Cubic MgScZrIr from first principles

The starting structure is a calculated one from the Open Quantum Materials Database.

How was it computed?
We optimised the atoms and lattice with plane-wave r2SCAN in our DFT code, keeping the symmetry. For comparison we relaxed it with PBEsol (our DFT code) and the machine-learned potential SevenNet-l3i5+D3(BJ).

Computing times, on virtual CPUs of a shared AMD EPYC server
Method | k-points | One run
r2SCAN (our DFT code) | 8×8×8 | 18 s on 1 CPU
r2SCAN (VASP) | 8×8×8 | not given
PBEsol (our DFT code) | 8×8×8 | 12 s on 1 CPU
r2SCAN+D3(BJ)-ATM (our DFT code) | 8×8×8 | 22 s on 1 CPU
SCAN+rVV10 (VASP) | 8×8×8 | not given
SevenNet-l3i5+D3(BJ) | n/a | under 1 s on 1 CPU
One run is the wall time to compute the 4-atom cell from scratch, at fixed geometry with those k-points, plus any analysis of its bands, orbitals and charges, which differs between methods.

Where are the atoms?
The crystal is cubic (F-43m). Its primitive cell in JSON:
{"lattice_angstrom": [[0.0, 3.3498, 3.3498], [3.3498, 0.0, 3.3498], [3.3498, 3.3498, 0.0]], "species": ["Mg", "Sc", "Zr", "Ir"], "fractional": [[0.75, 0.75, 0.75], [0.0, 0.0, 0.0], [0.5, 0.5, 0.5], [0.25, 0.25, 0.25]]}

What is known of its stability?
At 0 K, PBEsol finds no imaginary vibration at the zone centre, though SevenNet-l3i5+D3(BJ) finds it unstable, with imaginary vibration in a supercell of 32 atoms (down to 39i cm⁻¹).

What does the calculation predict?
Formation energy (eV/atom): r2SCAN gives −0.545, PBEsol gives −0.464, SevenNet-l3i5+D3(BJ) gives −0.494
Volume per atom (Å³): r2SCAN gives 18.79, PBEsol gives 18.33, SevenNet-l3i5+D3(BJ) gives 18.30
Bulk modulus (GPa): PBEsol gives 126, SevenNet-l3i5+D3(BJ) gives 117
Shear modulus (GPa): PBEsol gives 47, SevenNet-l3i5+D3(BJ) gives 17
Debye temperature from elasticity (K): PBEsol gives 306, SevenNet-l3i5+D3(BJ) gives 189
Highest TO phonon at Γ (cm⁻¹): PBEsol gives 306, SevenNet-l3i5+D3(BJ) gives 247

It has no band gap in r2SCAN.